Relaxed structures: RuCoCuAl

In RuCoCuAl, one Ru atom in 8 was replaced by Ni or Ag. All runs used one cell of 32 atoms, in which the atoms and the lattice relaxed.

Ni substituting for Ru in RuCoCuAl (F-43m), 1 in 8, spin-polarized, relaxed in PBEsol:
{"group": "F-43m", "cell": {"a": 11.532}, "sites": [["Al", "16e", 0.1243, 0.1243, 0.1243], ["Al", "16e", 0.1283, 0.1283, 0.6283], ["Co", "4a", 0, 0, 0], ["Co", "4b", 0, 0, 0.5], ["Co", "24g", 0.0022, 0.25, 0.25], ["Cu", "16e", 0.1248, 0.1248, 0.3752], ["Cu", "16e", 0.1282, 0.1282, 0.8718], ["Ni", "4d", 0.25, 0.25, 0.75], ["Ru", "4c", 0.25, 0.25, 0.25], ["Ru", "24f", 0, 0, 0.2507]]}

Ag substituting for Ru in RuCoCuAl (F-43m), 1 in 8, spin-polarized, relaxed in PBEsol:
{"group": "F-43m", "cell": {"a": 11.601}, "sites": [["Ag", "4d", 0.25, 0.25, 0.75], ["Al", "16e", 0.1221, 0.1221, 0.6221], ["Al", "16e", 0.1246, 0.1246, 0.1246], ["Co", "4a", 0, 0, 0], ["Co", "4b", 0, 0, 0.5], ["Co", "24g", 0.0027, 0.25, 0.25], ["Cu", "16e", 0.1245, 0.1245, 0.8755], ["Cu", "16e", 0.1248, 0.1248, 0.3752], ["Ru", "4c", 0.25, 0.25, 0.25], ["Ru", "24f", 0, 0, 0.2497]]}
